Computed properties of Ni4HCl (P2/m)

This crystal was derived from V4HCl (P-1; itself made from V2H by substitution) by replacing V by Ni.

Structure relaxed by PBE in the program VASP. Also run on that structure: r2SCAN (VASP). Relaxed separately: the machine-learned potential PET-OMat-S.

Computing times, on virtual CPUs of a shared server
Method | k-points | One run
PBE (VASP) | 13×7×7 | 5.8 min on 4 CPUs
r2SCAN (VASP) | 13×7×7 | 9.4 min on 16 CPUs
PET-OMat-S | n/a | under 1 s on 1 CPU
One run is the wall time to compute the 6-atom cell from scratch, at fixed geometry with those k-points, plus any analysis of its bands, orbitals and charges, which differs between methods.

An atom moved by 1.2 Å as the cell relaxed, so its bonds may not be those that it was built with. The cell's proportions changed by 97% as it relaxed. A machine-learned potential finds that this structure, once disturbed, distorts and gains at least 81 meV per atom. The density of states is a broadened average over interpolated bands, and can be 20% or more from the value at the Fermi level itself. Bulk Ni4HCl was computed with parallel spins. At its relaxed geometry under PBE, the lower of two antiparallel starts ends within 15 meV per magnetic atom, so the true order is left open.

The crystal is monoclinic (P2/m). Its primitive cell in POSCAR format:
Ni4HCl
1.0
2.7979 0.1591 0.1706
-0.2716 3.912 0.7987
-0.4638 0.7783 6.8728
H Cl Ni
1 1 4
Direct
0.5 0 0.5
0 0 0
0.5 0.8452 0.2895
0 0.3052 0.3971
0 0.6948 0.6029
0.5 0.1548 0.7105

At 0 K, PET-OMat-S finds it unstable, with imaginary vibration in a supercell of 48 atoms (down to 117i cm⁻¹). In PBE it is unstable against its elements.

Formation energy (eV/atom): PBE gives 0.192, PET-OMat-S gives 0.157
Spin moment per atom (μB): PBE gives 0.32, r2SCAN gives 0.43
Volume per atom (Å³): PBE gives 12.33, PET-OMat-S gives 12.11
Bulk modulus (GPa): PET-OMat-S gives 92
Density of states at E_F (states/eV per atom): PBE gives 1.20, r2SCAN gives 0.83

It has no band gap in PBE, and the states at the Fermi level are mainly Ni d.